Relaxed structures: NbMnPt14

In NbMnPt14, one Pt atom in 28 (site 1 of 5) was replaced by Al or Pd. All runs used one cell of 32 atoms, in which the atoms and the lattice relaxed.

NbMnPt14 (P4/mmm), spin-polarized, relaxed in PBEsol:
{"group": "P4/mmm", "cell": {"a": 5.527, "c": 7.852}, "sites": [["Mn", "1c", 0.5, 0.5, 0], ["Nb", "1a", 0, 0, 0], ["Pt", "1b", 0, 0, 0.5], ["Pt", "1d", 0.5, 0.5, 0.5], ["Pt", "2e", 0, 0.5, 0.5], ["Pt", "2f", 0, 0.5, 0], ["Pt", "8r", 0.2505, 0.2505, 0.2434]]}

NbMnPt14 (P4/mmm), spin-polarized, relaxed in HSE06 (doubtful):
{"group": "P4/mmm", "cell": {"a": 5.55, "c": 7.902}, "sites": [["Mn", "1c", 0.5, 0.5, 0], ["Nb", "1a", 0, 0, 0], ["Pt", "1b", 0, 0, 0.5], ["Pt", "1d", 0.5, 0.5, 0.5], ["Pt", "2e", 0, 0.5, 0.5], ["Pt", "2f", 0, 0.5, 0], ["Pt", "8r", 0.2492, 0.2492, 0.2435]]}

Al substituting for Pt (site 1 of 5) in NbMnPt14 (P4/mmm), 1 in 28, spin-polarized, relaxed in PBEsol:
{"group": "I4/mmm", "cell": {"a": 7.817, "c": 15.661}, "sites": [["Al", "2a", 0, 0, 0], ["Mn", "4d", 0, 0.5, 0.25], ["Nb", "4e", 0, 0, 0.251], ["Pt", "2b", 0, 0, 0.5], ["Pt", "4c", 0, 0.5, 0], ["Pt", "8f", 0.25, 0.25, 0.25], ["Pt", "8h", 0.2465, 0.2465, 0], ["Pt", "16n", 0, 0.2479, 0.1271], ["Pt", "16n", 0, 0.2509, 0.3726]]}

Pd substituting for Pt (site 1 of 5) in NbMnPt14 (P4/mmm), 1 in 28, spin-polarized, relaxed in PBEsol:
{"group": "I4/mmm", "cell": {"a": 7.814, "c": 15.691}, "sites": [["Mn", "4d", 0, 0.5, 0.25], ["Nb", "4e", 0, 0, 0.2494], ["Pd", "2a", 0, 0, 0], ["Pt", "2b", 0, 0, 0.5], ["Pt", "4c", 0, 0.5, 0], ["Pt", "8f", 0.25, 0.25, 0.25], ["Pt", "8h", 0.2499, 0.2499, 0.5], ["Pt", "16n", 0, 0.2505, 0.1282], ["Pt", "16n", 0, 0.2507, 0.3718]]}

Pd substituting for Pt (site 1 of 5) in NbMnPt14 (P4/mmm), 1 in 28, spin-polarized, relaxed in HSE06 (doubtful):
{"group": "I4/mmm", "cell": {"a": 7.848, "c": 15.798}, "sites": [["Mn", "4d", 0, 0.5, 0.25], ["Nb", "4e", 0, 0, 0.2495], ["Pd", "2a", 0, 0, 0], ["Pt", "2b", 0, 0, 0.5], ["Pt", "4c", 0, 0.5, 0], ["Pt", "8f", 0.25, 0.25, 0.25], ["Pt", "8h", 0.2494, 0.2494, 0.5], ["Pt", "16n", 0, 0.2493, 0.1282], ["Pt", "16n", 0, 0.2497, 0.3718]]}
